Relaxed structures: ZrNbMo

In ZrNbMo, every Zr atom was replaced by Ti, Hf or Ta. Each began in the structure of ZrNbMo, and the atoms and the lattice relaxed within its symmetry.

ZrNbMo (Imma), relaxed in r2SCAN+SOC:
{"group": "Imma", "cell": {"a": 5.362, "b": 5.583, "c": 7.687}, "sites": [["Mo", "4d", 0.25, 0.25, 0.75], ["Nb", "4a", 0, 0, 0], ["Zr", "4e", 0, 0.25, 0.3765]]}

TiNbMo (Imma), relaxed in PBEsol:
{"group": "Imma", "cell": {"a": 5.184, "b": 5.386, "c": 7.421}, "sites": [["Mo", "4d", 0.25, 0.25, 0.75], ["Nb", "4a", 0, 0, 0], ["Ti", "4e", 0, 0.25, 0.3761]]}

TiNbMo (Imma), relaxed in r2SCAN+SOC:
{"group": "Imma", "cell": {"a": 5.212, "b": 5.45, "c": 7.468}, "sites": [["Mo", "4d", 0.25, 0.25, 0.75], ["Nb", "4a", 0, 0, 0], ["Ti", "4e", 0, 0.25, 0.3759]]}

HfNbMo (Imma), relaxed in PBEsol:
{"group": "Imma", "cell": {"a": 5.313, "b": 5.468, "c": 7.583}, "sites": [["Hf", "4e", 0, 0.25, 0.3762], ["Mo", "4d", 0.25, 0.25, 0.75], ["Nb", "4a", 0, 0, 0]]}

HfNbMo (Imma), relaxed in r2SCAN+SOC:
{"group": "Imma", "cell": {"a": 5.348, "b": 5.526, "c": 7.632}, "sites": [["Hf", "4e", 0, 0.25, 0.3762], ["Mo", "4d", 0.25, 0.25, 0.75], ["Nb", "4a", 0, 0, 0]]}

TaNbMo (Imma), relaxed in PBEsol:
{"group": "Imma", "cell": {"a": 5.229, "b": 5.36, "c": 7.444}, "sites": [["Mo", "4d", 0.25, 0.25, 0.75], ["Nb", "4a", 0, 0, 0], ["Ta", "4e", 0, 0.25, 0.3769]]}

TaNbMo (Imma), relaxed in r2SCAN+SOC:
{"group": "Imma", "cell": {"a": 5.255, "b": 5.411, "c": 7.489}, "sites": [["Mo", "4d", 0.25, 0.25, 0.75], ["Nb", "4a", 0, 0, 0], ["Ta", "4e", 0, 0.25, 0.3767]]}

TaNbMo (Imma), held on the lattice of ZrNbMo, relaxed in r2SCAN:
{"group": "Imma", "cell": {"a": 5.361, "b": 5.582, "c": 7.687}, "sites": [["Mo", "4d", 0.25, 0.25, 0.75], ["Nb", "4a", 0, 0, 0], ["Ta", "4e", 0, 0.25, 0.3768]]}

TaNbMo (Imma), held on the lattice of ZrNbMo, relaxed in PBEsol:
{"group": "Imma", "cell": {"a": 5.321, "b": 5.513, "c": 7.626}, "sites": [["Mo", "4d", 0.25, 0.25, 0.75], ["Nb", "4a", 0, 0, 0], ["Ta", "4e", 0, 0.25, 0.377]]}

TaNbMo (Imma), held on the lattice of ZrNbMo, relaxed in r2SCAN+SOC:
{"group": "Imma", "cell": {"a": 5.362, "b": 5.582, "c": 7.688}, "sites": [["Mo", "4d", 0.25, 0.25, 0.75], ["Nb", "4a", 0, 0, 0], ["Ta", "4e", 0, 0.25, 0.3767]]}
